Relaxed structures: SnPbMg2Se2Te2

Biaxial strain was applied to SnPbMg2Se2Te2 in the (0001) plane. Positive strain is tensile. The atoms and the rest of the lattice relaxed, so that the only stress is the imposed one.

SnPbMg2Se2Te2 (P3m1), relaxed in HSE06 (VASP):
{"group": "P3m1", "cell": {"a": 4.258, "c": 16.289}, "sites": [["Mg", "1b", "1/3", "2/3", 0.398], ["Mg", "1c", "2/3", "1/3", 0.8932], ["Pb", "1b", "1/3", "2/3", 0.1787], ["Se", "1b", "1/3", "2/3", 0.8479], ["Se", "1c", "2/3", "1/3", 0.3518], ["Sn", "1c", "2/3", "1/3", 0.6798], ["Te", "1b", "1/3", "2/3", 0.5777], ["Te", "1c", "2/3", "1/3", 0.0728]]}

SnPbMg2Se2Te2 (P3m1), relaxed in PBEsol (GPAW):
{"group": "P3m1", "cell": {"a": 4.218, "c": 15.997}, "sites": [["Mg", "1b", "1/3", "2/3", 0.3987], ["Mg", "1c", "2/3", "1/3", 0.8944], ["Pb", "1b", "1/3", "2/3", 0.1827], ["Se", "1b", "1/3", "2/3", 0.8426], ["Se", "1c", "2/3", "1/3", 0.3463], ["Sn", "1c", "2/3", "1/3", 0.6835], ["Te", "1b", "1/3", "2/3", 0.5783], ["Te", "1c", "2/3", "1/3", 0.0736]]}

SnPbMg2Se2Te2 (P3m1), relaxed in r2SCAN (VASP):
{"group": "P3m1", "cell": {"a": 4.259, "c": 16.341}, "sites": [["Mg", "1b", "1/3", "2/3", 0.3977], ["Mg", "1c", "2/3", "1/3", 0.8934], ["Pb", "1b", "1/3", "2/3", 0.1787], ["Se", "1b", "1/3", "2/3", 0.8492], ["Se", "1c", "2/3", "1/3", 0.3524], ["Sn", "1c", "2/3", "1/3", 0.6793], ["Te", "1b", "1/3", "2/3", 0.5769], ["Te", "1c", "2/3", "1/3", 0.0723]]}

SnPbMg2Se2Te2 (P3m1), relaxed in SCAN (VASP):
{"group": "P3m1", "cell": {"a": 4.245, "c": 16.276}, "sites": [["Mg", "1b", "1/3", "2/3", 0.3974], ["Mg", "1c", "2/3", "1/3", 0.8931], ["Pb", "1b", "1/3", "2/3", 0.1794], ["Se", "1b", "1/3", "2/3", 0.8485], ["Se", "1c", "2/3", "1/3", 0.3521], ["Sn", "1c", "2/3", "1/3", 0.68], ["Te", "1b", "1/3", "2/3", 0.577], ["Te", "1c", "2/3", "1/3", 0.0725]]}

SnPbMg2Se2Te2 (P3m1), relaxed in WC (SIESTA):
{"group": "P3m1", "cell": {"a": 4.237, "c": 16.035}, "sites": [["Mg", "1b", "1/3", "2/3", 0.3993], ["Mg", "1c", "2/3", "1/3", 0.8954], ["Pb", "1b", "1/3", "2/3", 0.1847], ["Se", "1b", "1/3", "2/3", 0.8399], ["Se", "1c", "2/3", "1/3", 0.3433], ["Sn", "1c", "2/3", "1/3", 0.6851], ["Te", "1b", "1/3", "2/3", 0.5783], ["Te", "1c", "2/3", "1/3", 0.074]]}

SnPbMg2Se2Te2 (P3m1), -1% biaxial strain in the (0001) plane, relaxed in HSE06 (VASP):
{"group": "P3m1", "cell": {"a": 4.215, "c": 16.389}, "sites": [["Mg", "1b", "1/3", "2/3", 0.3987], ["Mg", "1c", "2/3", "1/3", 0.8943], ["Pb", "1b", "1/3", "2/3", 0.1792], ["Se", "1b", "1/3", "2/3", 0.8471], ["Se", "1c", "2/3", "1/3", 0.3509], ["Sn", "1c", "2/3", "1/3", 0.6801], ["Te", "1b", "1/3", "2/3", 0.5772], ["Te", "1c", "2/3", "1/3", 0.0725]]}

SnPbMg2Se2Te2 (P3m1), -1% biaxial strain in the (0001) plane, relaxed in PBEsol (GPAW):
{"group": "P3m1", "cell": {"a": 4.176, "c": 16.099}, "sites": [["Mg", "1b", "1/3", "2/3", 0.3995], ["Mg", "1c", "2/3", "1/3", 0.8954], ["Pb", "1b", "1/3", "2/3", 0.1831], ["Se", "1b", "1/3", "2/3", 0.8417], ["Se", "1c", "2/3", "1/3", 0.3454], ["Sn", "1c", "2/3", "1/3", 0.6838], ["Te", "1b", "1/3", "2/3", 0.5778], ["Te", "1c", "2/3", "1/3", 0.0733]]}

SnPbMg2Se2Te2 (P3m1), -1% biaxial strain in the (0001) plane, relaxed in r2SCAN (VASP):
{"group": "P3m1", "cell": {"a": 4.216, "c": 16.445}, "sites": [["Mg", "1b", "1/3", "2/3", 0.3985], ["Mg", "1c", "2/3", "1/3", 0.8945], ["Pb", "1b", "1/3", "2/3", 0.1792], ["Se", "1b", "1/3", "2/3", 0.8484], ["Se", "1c", "2/3", "1/3", 0.3515], ["Sn", "1c", "2/3", "1/3", 0.6795], ["Te", "1b", "1/3", "2/3", 0.5764], ["Te", "1c", "2/3", "1/3", 0.0721]]}

SnPbMg2Se2Te2 (P3m1), -1% biaxial strain in the (0001) plane, relaxed in WC (SIESTA):
{"group": "P3m1", "cell": {"a": 4.195, "c": 16.139}, "sites": [["Mg", "1b", "1/3", "2/3", 0.4002], ["Mg", "1c", "2/3", "1/3", 0.8963], ["Pb", "1b", "1/3", "2/3", 0.185], ["Se", "1b", "1/3", "2/3", 0.8391], ["Se", "1c", "2/3", "1/3", 0.3425], ["Sn", "1c", "2/3", "1/3", 0.6854], ["Te", "1b", "1/3", "2/3", 0.5779], ["Te", "1c", "2/3", "1/3", 0.0736]]}

SnPbMg2Se2Te2 (P3m1), -2% biaxial strain in the (0001) plane, relaxed in HSE06 (VASP):
{"group": "P3m1", "cell": {"a": 4.173, "c": 16.488}, "sites": [["Mg", "1b", "1/3", "2/3", 0.3995], ["Mg", "1c", "2/3", "1/3", 0.8953], ["Pb", "1b", "1/3", "2/3", 0.1796], ["Se", "1b", "1/3", "2/3", 0.8463], ["Se", "1c", "2/3", "1/3", 0.35], ["Sn", "1c", "2/3", "1/3", 0.6804], ["Te", "1b", "1/3", "2/3", 0.5768], ["Te", "1c", "2/3", "1/3", 0.0722]]}

SnPbMg2Se2Te2 (P3m1), -2% biaxial strain in the (0001) plane, relaxed in PBEsol (GPAW):
{"group": "P3m1", "cell": {"a": 4.134, "c": 16.201}, "sites": [["Mg", "1b", "1/3", "2/3", 0.4004], ["Mg", "1c", "2/3", "1/3", 0.8965], ["Pb", "1b", "1/3", "2/3", 0.1836], ["Se", "1b", "1/3", "2/3", 0.8408], ["Se", "1c", "2/3", "1/3", 0.3444], ["Sn", "1c", "2/3", "1/3", 0.6841], ["Te", "1b", "1/3", "2/3", 0.5773], ["Te", "1c", "2/3", "1/3", 0.0729]]}

SnPbMg2Se2Te2 (P3m1), -2% biaxial strain in the (0001) plane, relaxed in r2SCAN (VASP):
{"group": "P3m1", "cell": {"a": 4.174, "c": 16.537}, "sites": [["Mg", "1b", "1/3", "2/3", 0.3993], ["Mg", "1c", "2/3", "1/3", 0.8956], ["Pb", "1b", "1/3", "2/3", 0.1796], ["Se", "1b", "1/3", "2/3", 0.8475], ["Se", "1c", "2/3", "1/3", 0.3505], ["Sn", "1c", "2/3", "1/3", 0.6797], ["Te", "1b", "1/3", "2/3", 0.5759], ["Te", "1c", "2/3", "1/3", 0.0718]]}

SnPbMg2Se2Te2 (P3m1), -2% biaxial strain in the (0001) plane, relaxed in WC (SIESTA):
{"group": "P3m1", "cell": {"a": 4.153, "c": 16.251}, "sites": [["Mg", "1b", "1/3", "2/3", 0.401], ["Mg", "1c", "2/3", "1/3", 0.8973], ["Pb", "1b", "1/3", "2/3", 0.1854], ["Se", "1b", "1/3", "2/3", 0.8384], ["Se", "1c", "2/3", "1/3", 0.3419], ["Sn", "1c", "2/3", "1/3", 0.6856], ["Te", "1b", "1/3", "2/3", 0.5774], ["Te", "1c", "2/3", "1/3", 0.0732]]}

SnPbMg2Se2Te2 (P3m1), -3% biaxial strain in the (0001) plane, relaxed in HSE06 (VASP):
{"group": "P3m1", "cell": {"a": 4.13, "c": 16.584}, "sites": [["Mg", "1b", "1/3", "2/3", 0.4003], ["Mg", "1c", "2/3", "1/3", 0.8963], ["Pb", "1b", "1/3", "2/3", 0.1801], ["Se", "1b", "1/3", "2/3", 0.8454], ["Se", "1c", "2/3", "1/3", 0.349], ["Sn", "1c", "2/3", "1/3", 0.6806], ["Te", "1b", "1/3", "2/3", 0.5763], ["Te", "1c", "2/3", "1/3", 0.072]]}

SnPbMg2Se2Te2 (P3m1), -3% biaxial strain in the (0001) plane, relaxed in PBEsol (GPAW):
{"group": "P3m1", "cell": {"a": 4.092, "c": 16.302}, "sites": [["Mg", "1b", "1/3", "2/3", 0.4013], ["Mg", "1c", "2/3", "1/3", 0.8975], ["Pb", "1b", "1/3", "2/3", 0.184], ["Se", "1b", "1/3", "2/3", 0.8399], ["Se", "1c", "2/3", "1/3", 0.3435], ["Sn", "1c", "2/3", "1/3", 0.6844], ["Te", "1b", "1/3", "2/3", 0.5769], ["Te", "1c", "2/3", "1/3", 0.0726]]}

SnPbMg2Se2Te2 (P3m1), -3% biaxial strain in the (0001) plane, relaxed in r2SCAN (VASP):
{"group": "P3m1", "cell": {"a": 4.131, "c": 16.635}, "sites": [["Mg", "1b", "1/3", "2/3", 0.4001], ["Mg", "1c", "2/3", "1/3", 0.8966], ["Pb", "1b", "1/3", "2/3", 0.1801], ["Se", "1b", "1/3", "2/3", 0.8467], ["Se", "1c", "2/3", "1/3", 0.3496], ["Sn", "1c", "2/3", "1/3", 0.6799], ["Te", "1b", "1/3", "2/3", 0.5755], ["Te", "1c", "2/3", "1/3", 0.0715]]}

SnPbMg2Se2Te2 (P3m1), -3% biaxial strain in the (0001) plane, relaxed in SCAN (VASP):
{"group": "P3m1", "cell": {"a": 4.118, "c": 16.585}, "sites": [["Mg", "1b", "1/3", "2/3", 0.3993], ["Mg", "1c", "2/3", "1/3", 0.897], ["Pb", "1b", "1/3", "2/3", 0.181], ["Se", "1b", "1/3", "2/3", 0.8466], ["Se", "1c", "2/3", "1/3", 0.3485], ["Sn", "1c", "2/3", "1/3", 0.6803], ["Te", "1b", "1/3", "2/3", 0.5751], ["Te", "1c", "2/3", "1/3", 0.0721]]}

SnPbMg2Se2Te2 (P3m1), -3% biaxial strain in the (0001) plane, relaxed in WC (SIESTA):
{"group": "P3m1", "cell": {"a": 4.11, "c": 16.359}, "sites": [["Mg", "1b", "1/3", "2/3", 0.4018], ["Mg", "1c", "2/3", "1/3", 0.8983], ["Pb", "1b", "1/3", "2/3", 0.1857], ["Se", "1b", "1/3", "2/3", 0.8377], ["Se", "1c", "2/3", "1/3", 0.3411], ["Sn", "1c", "2/3", "1/3", 0.6857], ["Te", "1b", "1/3", "2/3", 0.5768], ["Te", "1c", "2/3", "1/3", 0.0729]]}

SnPbMg2Se2Te2 (P3m1), -3% biaxial strain in the (0001) plane, other dimensions held, relaxed in HSE06 (VASP):
{"group": "P3m1", "cell": {"a": 4.13, "c": 16.295}, "sites": [["Mg", "1b", "1/3", "2/3", 0.4001], ["Mg", "1c", "2/3", "1/3", 0.8961], ["Pb", "1b", "1/3", "2/3", 0.1816], ["Se", "1b", "1/3", "2/3", 0.8441], ["Se", "1c", "2/3", "1/3", 0.3477], ["Sn", "1c", "2/3", "1/3", 0.682], ["Te", "1b", "1/3", "2/3", 0.5764], ["Te", "1c", "2/3", "1/3", 0.072]]}

SnPbMg2Se2Te2 (P3m1), -3% biaxial strain in the (0001) plane, other dimensions held, relaxed in PBEsol (GPAW):
{"group": "P3m1", "cell": {"a": 4.092, "c": 15.997}, "sites": [["Mg", "1b", "1/3", "2/3", 0.401], ["Mg", "1c", "2/3", "1/3", 0.8971], ["Pb", "1b", "1/3", "2/3", 0.1852], ["Se", "1b", "1/3", "2/3", 0.839], ["Se", "1c", "2/3", "1/3", 0.3426], ["Sn", "1c", "2/3", "1/3", 0.6856], ["Te", "1b", "1/3", "2/3", 0.5769], ["Te", "1c", "2/3", "1/3", 0.0726]]}

SnPbMg2Se2Te2 (P3m1), -3% biaxial strain in the (0001) plane, other dimensions held, relaxed in r2SCAN (VASP):
{"group": "P3m1", "cell": {"a": 4.131, "c": 16.342}, "sites": [["Mg", "1b", "1/3", "2/3", 0.4], ["Mg", "1c", "2/3", "1/3", 0.8961], ["Pb", "1b", "1/3", "2/3", 0.1815], ["Se", "1b", "1/3", "2/3", 0.8453], ["Se", "1c", "2/3", "1/3", 0.3484], ["Sn", "1c", "2/3", "1/3", 0.6816], ["Te", "1b", "1/3", "2/3", 0.5757], ["Te", "1c", "2/3", "1/3", 0.0715]]}

SnPbMg2Se2Te2 (P3m1), -3% biaxial strain in the (0001) plane, other dimensions held, relaxed in WC (SIESTA):
{"group": "P3m1", "cell": {"a": 4.11, "c": 16.038}, "sites": [["Mg", "1b", "1/3", "2/3", 0.4016], ["Mg", "1c", "2/3", "1/3", 0.8978], ["Pb", "1b", "1/3", "2/3", 0.1868], ["Se", "1b", "1/3", "2/3", 0.8369], ["Se", "1c", "2/3", "1/3", 0.3406], ["Sn", "1c", "2/3", "1/3", 0.6868], ["Te", "1b", "1/3", "2/3", 0.5769], ["Te", "1c", "2/3", "1/3", 0.0727]]}
